Relaxed structures from a DFT study of Au on Zn's site in ZnSe (F-43m)

They can include metastable forms and reference structures, such as a clean host or a free molecule. Learned potentials proposed many of the starting structures, and made any amorphous part.

A periodic cell (AuSe27Zn26, net moment 1 μB), relaxed in HSE06:
54
Lattice="-8.4998 0 8.4998 0 8.4998 8.4998 -8.4998 8.4998 0" pbc="T T T"
Zn -5.654 5.669 0.018
Zn -2.797 0.033 2.8
Zn -5.647 2.829 2.831
Zn -8.46 5.669 2.834
Se -4.245 4.25 4.244
Se -7.06 7.092 4.243
Se -9.892 9.928 4.234
Zn -2.836 2.83 5.649
Zn -8.51 2.886 5.644
Zn -0.024 5.665 5.646
Zn -5.69 0.033 5.686
Zn -11.321 5.708 5.661
Zn -5.657 5.678 5.662
Zn -8.483 8.514 5.653
Se -7.072 4.26 7.076
Se -9.903 7.11 7.086
Se -4.237 7.095 7.066
Se -12.754 9.931 7.089
Se -7.073 9.925 7.074
Se -9.916 12.733 7.068
Au -8.49 0.116 8.486
Zn -11.336 2.885 8.472
Zn -5.65 2.881 8.513
Zn -8.492 5.685 8.49
Zn -2.827 5.673 8.462
Zn -11.335 8.519 8.501
Zn -5.653 8.516 8.483
Zn -8.491 11.343 8.492
Se -9.908 4.263 9.908
Se -12.742 7.089 9.92
Se -7.084 7.109 9.903
Se -9.909 9.927 9.908
Se -4.226 9.927 9.892
Se -7.066 12.736 9.918
Se -12.727 12.789 9.92
Se -9.902 15.523 9.912
Se -15.496 10.002 10.005
Zn -8.478 2.889 11.341
Zn -11.328 5.675 11.324
Zn -5.661 5.709 11.319
Zn -14.14 8.523 11.342
Zn -8.501 8.52 11.33
Zn -11.326 11.354 11.324
Se -9.919 7.09 12.737
Se -12.741 9.946 12.742
Se -9.922 12.789 12.727
Se -12.743 15.621 12.744
Se -7.088 9.932 12.751
Se -15.557 12.79 12.754
Zn -11.339 8.524 14.137
Zn -14.157 11.354 14.157
Se -9.994 10.004 15.486
Se -12.753 12.79 15.56
Se -15.578 15.514 15.568

A periodic cell (AuSe27Zn26, charge +3), relaxed in HSE06:
54
Lattice="-8.4998 0 8.4998 0 8.4998 8.4998 -8.4998 8.4998 0" pbc="T T T"
Zn -5.683 2.89 2.819
Zn -2.811 5.61 2.817
Zn -2.9 0.104 2.899
Zn -8.463 5.705 2.859
Zn -5.552 8.388 2.947
Zn -8.532 11.319 2.865
Se -4.246 4.236 4.252
Se -7.075 7.059 4.302
Se -9.915 9.913 4.291
Zn -5.601 0.103 5.598
Zn -2.941 8.403 5.56
Zn -2.816 2.887 5.684
Zn -5.683 5.609 5.688
Zn -11.316 5.679 5.683
Zn -8.496 8.505 5.699
Zn -5.689 11.336 5.689
Se -7.113 4.181 7.112
Se -9.909 7.064 7.09
Se -4.299 7.064 7.078
Se -12.709 9.911 7.084
Se -7.091 9.92 7.092
Se -9.894 12.791 7.104
Au -8.498 0.143 8.503
Zn -14.143 5.705 8.539
Zn -8.5 5.671 8.5
Zn -2.854 5.706 8.454
Zn -11.3 8.505 8.503
Zn -5.698 8.508 8.499
Zn -14.136 11.318 8.463
Zn -2.868 11.322 8.527
Zn -8.497 11.354 8.502
Se -9.887 4.181 9.888
Se -12.696 7.059 9.923
Se -7.09 7.066 9.909
Se -9.906 9.921 9.908
Se -4.288 9.915 9.919
Se -12.742 12.749 9.918
Se -7.1 12.793 9.9
Se -15.452 9.801 10.047
Se -9.955 15.651 9.96
Zn -5.687 5.68 11.313
Zn -8.501 8.508 11.302
Zn -11.311 11.336 11.31
Se -9.921 7.065 12.704
Se -7.083 9.915 12.713
Se -12.751 9.951 12.748
Se -9.922 12.75 12.737
Se -12.75 15.552 12.748
Se -15.58 12.749 12.759
Zn -8.541 5.706 14.143
Zn -8.477 11.324 14.129
Se -10.04 9.814 15.459
Se -15.537 15.651 15.545
Se -12.759 12.749 15.579

A periodic cell (AuSe27Zn26, charge +3), relaxed in DD-RSH-CAM:
54
Lattice="-8.4998 0 8.4998 0 8.4998 8.4998 -8.4998 8.4998 0" pbc="T T T"
Zn -5.69 2.903 2.811
Zn -2.796 5.575 2.802
Zn -2.912 0.129 2.91
Zn -8.472 5.72 2.853
Zn -8.51 11.31 2.876
Zn -5.517 8.34 2.981
Se -4.247 4.234 4.253
Se -7.079 7.046 4.321
Se -9.908 9.917 4.302
Zn -2.972 8.36 5.529
Zn -5.59 0.128 5.589
Zn -2.807 2.899 5.691
Zn -5.7 5.575 5.704
Zn -11.315 5.679 5.685
Zn -8.495 8.502 5.708
Zn -5.695 11.342 5.693
Se -7.122 4.145 7.121
Se -9.903 7.057 7.095
Se -4.319 7.053 7.08
Se -12.697 9.918 7.089
Se -7.097 9.929 7.098
Se -9.893 12.808 7.106
Au -8.494 0.219 8.504
Zn -14.147 5.72 8.532
Zn -8.5 5.654 8.499
Zn -2.852 5.721 8.46
Zn -11.291 8.503 8.503
Zn -5.707 8.505 8.498
Zn -14.127 11.307 8.485
Zn -2.876 11.312 8.507
Zn -8.497 11.364 8.503
Se -9.877 4.146 9.879
Se -12.675 7.046 9.92
Se -7.098 7.06 9.903
Se -9.901 9.929 9.902
Se -4.301 9.922 9.911
Se -12.738 12.758 9.919
Se -7.103 12.812 9.898
Se -9.953 15.695 9.952
Se -15.422 9.76 10.079
Zn -5.688 5.681 11.311
Zn -8.502 8.506 11.294
Zn -11.307 11.342 11.304
Se -9.919 7.053 12.682
Se -7.089 9.922 12.7
Se -12.75 9.965 12.748
Se -9.924 12.76 12.733
Se -12.75 15.551 12.749
Se -15.578 12.76 12.763
Zn -8.534 5.721 14.146
Zn -8.497 11.314 14.121
Se -10.066 9.771 15.433
Se -15.544 15.693 15.548
Se -12.764 12.758 15.577

A periodic cell (AuSe27Zn26, charge +2, net moment 1 μB), relaxed in DD-RSH-CAM:
54
Lattice="-8.4998 0 8.4998 0 8.4998 8.4998 -8.4998 8.4998 0" pbc="T T T"
Zn -5.649 5.67 0.048
Zn -5.667 2.845 2.832
Zn -2.824 5.636 2.828
Zn -2.854 0.071 2.856
Zn -0.015 2.843 2.859
Zn -8.452 5.668 2.855
Zn -5.591 8.437 2.91
Se -4.248 4.23 4.252
Se -7.076 7.066 4.285
Se -9.906 9.91 4.27
Zn -5.645 0.071 5.644
Zn -2.903 8.448 5.595
Zn -2.831 2.845 5.67
Zn -5.671 5.636 5.677
Zn -11.325 5.68 5.675
Zn -0.046 5.673 5.651
Zn -8.496 8.504 5.685
Zn -5.676 11.339 5.677
Se -7.097 4.216 7.096
Se -9.913 7.07 7.088
Se -4.277 7.07 7.08
Se -12.731 9.909 7.093
Se -7.083 9.913 7.085
Se -9.909 12.741 7.089
Au -8.509 0.159 8.492
Zn -5.645 2.84 8.484
Zn -8.5 5.671 8.499
Zn -2.844 5.675 8.453
Zn -11.316 8.504 8.503
Zn -5.683 8.506 8.498
Zn -8.499 11.335 8.501
Zn -2.858 11.346 8.506
Se -9.903 4.217 9.903
Se -12.716 7.066 9.923
Se -7.087 7.072 9.912
Se -9.915 9.912 9.915
Se -4.264 9.912 9.906
Se -7.086 12.739 9.914
Se -12.739 12.758 9.92
Se -9.925 15.57 9.945
Se -15.469 9.885 10.036
Zn -5.675 5.681 11.323
Zn -8.502 8.506 11.316
Zn -11.323 11.339 11.322
Se -9.919 7.07 12.72
Se -12.751 9.942 12.748
Se -7.094 9.912 12.734
Se -9.924 12.761 12.735
Se -12.75 15.58 12.75
Se -15.577 12.759 12.761
Zn -8.494 11.35 14.136
Se -10.033 9.908 15.458
Se -12.763 12.761 15.578
Se -15.56 15.571 15.569

A periodic cell (AuSe27Zn26, charge +1, net moment 2 μB), relaxed in DD-RSH-CAM:
54
Lattice="-8.4998 0 8.4998 0 8.4998 8.4998 -8.4998 8.4998 0" pbc="T T T"
Zn -5.652 5.671 0.046
Zn -5.666 2.841 2.832
Zn -2.814 5.615 2.818
Zn -2.853 0.068 2.855
Zn -8.455 5.669 2.851
Zn -5.576 8.411 2.925
Zn -8.503 11.336 2.863
Se -4.247 4.236 4.252
Se -7.074 7.061 4.29
Se -9.905 9.913 4.27
Zn -5.646 0.068 5.645
Zn -2.92 8.422 5.578
Zn -2.831 2.843 5.67
Zn -5.68 5.615 5.687
Zn -11.325 5.68 5.675
Zn -0.044 5.673 5.653
Zn -8.495 8.496 5.686
Zn -5.679 11.337 5.679
Se -7.103 4.201 7.103
Se -9.91 7.073 7.09
Se -4.282 7.065 7.079
Se -12.732 9.912 7.095
Se -7.084 9.918 7.087
Se -9.91 12.749 7.088
Au -8.506 0.247 8.496
Zn -8.499 5.661 8.5
Zn -2.843 5.674 8.454
Zn -11.314 8.496 8.504
Zn -5.683 8.498 8.497
Zn -14.14 11.333 8.496
Zn -8.498 11.331 8.502
Zn -2.863 11.338 8.495
Se -9.896 4.201 9.897
Se -12.711 7.061 9.924
Se -7.088 7.075 9.911
Se -9.913 9.918 9.915
Se -4.263 9.914 9.906
Se -7.084 12.749 9.916
Se -12.736 12.768 9.923
Se -9.918 15.591 9.93
Se -15.443 9.887 10.061
Zn -5.676 5.681 11.323
Zn -8.502 8.498 11.316
Zn -11.321 11.336 11.32
Se -9.921 7.065 12.716
Se -7.093 9.915 12.733
Se -12.752 9.952 12.748
Se -9.927 12.771 12.733
Se -12.75 15.585 12.749
Se -15.575 12.768 12.763
Zn -8.504 11.341 14.132
Se -10.058 9.906 15.434
Se -12.766 12.771 15.574
Se -15.572 15.592 15.579

A periodic cell (AuSe27Zn26, charge -1), relaxed in DD-RSH-CAM:
54
Lattice="-8.4998 0 8.4998 0 8.4998 8.4998 -8.4998 8.4998 0" pbc="T T T"
Zn -5.651 8.482 2.846
Se -4.246 4.243 4.248
Se -7.085 7.064 4.249
Se -9.922 9.91 4.242
Zn -2.85 8.482 5.647
Zn -5.673 5.663 5.672
Zn -8.495 8.506 5.651
Zn -11.327 11.33 5.67
Se -7.081 4.236 7.085
Se -9.912 7.077 7.076
Se -4.247 7.062 7.087
Se -12.753 9.91 7.076
Se -7.077 9.916 7.079
Se -9.919 12.753 7.081
Au -8.384 0.328 8.363
Zn -8.497 5.661 8.497
Zn -11.337 8.504 8.495
Zn -5.651 8.505 8.495
Zn -14.147 11.343 8.517
Zn -8.497 11.35 8.495
Zn -11.279 14.215 8.54
Se -9.91 4.232 9.912
Se -12.742 7.069 9.911
Se -7.075 7.078 9.913
Se -9.915 9.917 9.917
Se -4.241 9.909 9.925
Se -12.723 12.772 9.902
Se -7.08 12.751 9.92
Se -9.867 15.625 9.872
Se -15.463 9.999 10.03
Zn -11.323 5.66 11.322
Zn -8.496 8.503 11.336
Zn -16.984 11.335 11.342
Zn -5.67 11.33 11.327
Zn -11.336 11.351 11.337
Zn -14.15 14.165 11.335
Zn -8.539 14.213 11.281
Zn -11.286 16.957 11.286
Se -9.91 7.068 12.744
Se -12.746 9.912 12.744
Se -9.901 12.771 12.725
Se -12.731 15.594 12.731
Se -7.074 9.908 12.753
Se -15.584 12.76 12.755
Zn -8.511 11.345 14.146
Zn -11.336 14.164 14.149
Zn -14.157 11.345 14.156
Zn -16.977 14.184 14.186
Zn -14.17 16.966 14.17
Se -10.04 10.011 15.453
Se -12.756 12.761 15.584
Se -15.552 15.554 15.554
Zn -11.347 11.338 16.986
Zn -14.186 14.184 16.978

A periodic cell (AuSe27Zn26, net moment 1 μB), relaxed in DD-RSH-CAM:
54
Lattice="-8.4998 0 8.4998 0 8.4998 8.4998 -8.4998 8.4998 0" pbc="T T T"
Zn -5.653 5.668 0.025
Zn -2.794 0.036 2.797
Zn -5.646 2.826 2.832
Zn -8.453 5.668 2.835
Se -4.244 4.251 4.244
Se -7.059 7.094 4.246
Se -9.891 9.93 4.235
Zn -2.837 2.827 5.648
Zn -8.511 2.886 5.644
Zn -0.03 5.663 5.645
Zn -5.693 0.035 5.689
Zn -11.321 5.708 5.661
Zn -5.657 5.675 5.662
Zn -8.483 8.514 5.654
Se -7.073 4.261 7.076
Se -9.903 7.111 7.085
Se -4.239 7.096 7.064
Se -12.754 9.932 7.09
Se -7.072 9.926 7.073
Se -9.916 12.729 7.068
Au -8.49 0.111 8.486
Zn -11.335 2.884 8.472
Zn -5.651 2.88 8.514
Zn -8.492 5.684 8.491
Zn -2.827 5.672 8.456
Zn -11.334 8.518 8.5
Zn -5.654 8.515 8.483
Zn -8.491 11.339 8.492
Se -9.908 4.264 9.908
Se -12.74 7.091 9.92
Se -7.084 7.11 9.903
Se -9.91 9.928 9.909
Se -4.227 9.928 9.89
Se -7.066 12.732 9.918
Se -12.724 12.792 9.919
Se -9.894 15.523 9.905
Se -15.498 10.001 10.004
Zn -8.478 2.888 11.341
Zn -11.327 5.673 11.323
Zn -5.66 5.709 11.32
Zn -14.141 8.521 11.342
Zn -8.501 8.52 11.329
Zn -11.327 11.354 11.325
Se -9.92 7.092 12.734
Se -12.741 9.945 12.742
Se -9.922 12.792 12.725
Se -12.742 15.626 12.744
Se -7.089 9.934 12.751
Se -15.557 12.792 12.756
Zn -11.338 8.522 14.138
Zn -14.157 11.353 14.157
Se -9.993 10.004 15.487
Se -12.756 12.793 15.56
Se -15.585 15.513 15.575
